Relaxed structures: KCl

In KCl, every Cl atom was replaced by F or Br. Each began in the structure of KCl, and the atoms and the lattice relaxed within its symmetry.

KCl (Fm-3m), relaxed in PBE+D4 (CP2K):
{"group": "Fm-3m", "cell": {"a": 6.31}, "sites": [["Cl", "4b", 0, 0, 0.5], ["K", "4a", 0, 0, 0]]}

KF (Fm-3m), relaxed in r2SCAN (GPAW):
{"group": "Fm-3m", "cell": {"a": 5.306}, "sites": [["F", "4b", 0, 0, 0.5], ["K", "4a", 0, 0, 0]]}

KF (Fm-3m), relaxed in PBE+D4 (CP2K):
{"group": "Fm-3m", "cell": {"a": 5.387}, "sites": [["F", "4b", 0, 0, 0.5], ["K", "4a", 0, 0, 0]]}

KBr (Fm-3m), held on the lattice of KCl, relaxed in PBEsol (Quantum ESPRESSO):
{"group": "Fm-3m", "cell": {"a": 6.223}, "sites": [["Br", "4b", 0, 0, 0.5], ["K", "4a", 0, 0, 0]]}

KBr (Fm-3m), held on the lattice of KCl, relaxed in LDA (VASP):
{"group": "Fm-3m", "cell": {"a": 6.087}, "sites": [["Br", "4b", 0, 0, 0.5], ["K", "4a", 0, 0, 0]]}

KBr (Fm-3m), held on the lattice of KCl, relaxed in PBE+D4 (CP2K):
{"group": "Fm-3m", "cell": {"a": 6.309}, "sites": [["Br", "4b", 0, 0, 0.5], ["K", "4a", 0, 0, 0]]}
